Relaxed structures: VP4

The outermost plane of P on both faces of a (001) film of VP4 was replaced by As or Sb. The film has 15 atoms in its cell. They relaxed, at the in-plane lattice that an earlier step gave it.

A (001) film of VP4, about 8 Å thick, relaxed in PBEsol (VASP):
15
Lattice="6.0519 -0.0018 0 -2.252 4.712 0 0 0 19.1975" pbc="T T F"
P 2.071 2.738 6.394
P -0.968 4.109 6.717
V 5.235 0.079 7.059
P 2.943 0.845 7.103
P 0.05 2.234 7.193
P 2.255 1.013 9.246
P 2.989 4.234 9.254
V 0.022 1.658 9.599
P 3.889 2.349 9.944
P 0.922 3.801 9.951
P 0.488 1.319 12.005
V 4.319 1.995 12.138
P 1.224 4.443 12.095
P -0.945 4.06 12.481
P 2.149 2.575 12.803

A (001) film of VP4, about 8 Å thick, relaxed in BLYP (SIESTA) (doubtful: this method may have relaxed the cell to another structure than the given one):
15
Lattice="6.0519 -0.0018 0 -2.252 4.712 0 0 0 19.1975" pbc="T T F"
P 2.032 2.737 6.099
P -0.944 4.126 6.18
P 2.925 0.86 6.875
V 5.255 0.056 7.03
P 0.003 2.297 7.113
P 2.271 0.979 9.162
P 2.993 4.247 9.281
V 0.049 1.671 9.599
P 3.903 2.344 9.916
P 0.906 3.835 10.035
P 0.507 1.243 12.084
V 4.314 2.025 12.168
P 1.224 4.419 12.323
P -0.917 4.068 13.017
P 2.123 2.545 13.099

A (001) film of VP4, about 8 Å thick, with As for the outermost P, relaxed in PBEsol (VASP):
15
Lattice="6.0519 -0.0018 0 -2.252 4.712 0 0 0 19.4482" pbc="T T F"
As 2.07 2.727 6.26
P -0.983 4.109 6.855
V 5.233 0.115 7.199
P 2.946 0.81 7.234
P 0.025 2.242 7.342
P 2.267 1.026 9.374
P 3.001 4.234 9.376
V 0.037 1.666 9.724
P 3.898 2.359 10.073
P 0.94 3.803 10.075
P 0.479 1.294 12.106
V 4.346 1.97 12.25
P 1.199 4.466 12.215
P -0.955 4.049 12.593
As 2.14 2.581 13.189

A (001) film of VP4, about 8 Å thick, with As for the outermost P, relaxed in BLYP (SIESTA) (doubtful: this method may have relaxed the cell to another structure than the given one):
15
Lattice="6.0519 -0.0018 0 -2.252 4.712 0 0 0 19.4482" pbc="T T F"
As 2.035 2.727 6
P -0.943 4.108 6.285
P 2.953 0.799 7.001
V 5.276 0.06 7.176
P -0.038 2.29 7.27
P 2.281 0.983 9.277
P 3.001 4.251 9.42
V 0.064 1.678 9.724
P 3.911 2.348 10.028
P 0.915 3.84 10.172
P 0.475 1.215 12.178
V 4.33 2.039 12.272
P 1.194 4.479 12.447
P -0.93 4.081 13.163
As 2.118 2.554 13.449

A (001) film of VP4, about 8 Å thick, with Sb for the outermost P, relaxed in PBEsol (VASP):
15
Lattice="6.0519 -0.0018 0 -2.252 4.712 0 0 0 19.4482" pbc="T T F"
Sb 2.079 2.689 5.924
P -1.005 4.092 6.844
V 5.235 0.141 7.196
P 2.968 0.729 7.248
P 0 2.242 7.368
P 2.286 1.039 9.376
P 3.023 4.243 9.375
V 0.064 1.678 9.724
P 3.918 2.37 10.073
P 0.962 3.809 10.072
P 0.463 1.275 12.081
P 1.149 4.534 12.201
V 4.368 1.956 12.252
P -0.981 4.043 12.604
Sb 2.116 2.612 13.524

A (001) film of VP4, about 8 Å thick, with Sb for the outermost P, relaxed in BLYP (SIESTA) (doubtful: this method may have relaxed the cell to another structure than the given one):
15
Lattice="6.0519 -0.0018 0 -2.252 4.712 0 0 0 19.4482" pbc="T T F"
Sb 2.038 2.701 5.661
P -0.936 4.074 6.247
P 3.001 0.715 7.007
V 5.304 0.059 7.179
P -0.071 2.266 7.287
P 2.288 0.987 9.272
P 3.009 4.254 9.426
V 0.079 1.686 9.724
P 3.917 2.352 10.022
P 0.923 3.843 10.177
P 0.436 1.205 12.161
V 4.348 2.061 12.269
P 1.159 4.57 12.442
P -0.952 4.108 13.201
Sb 2.099 2.572 13.787
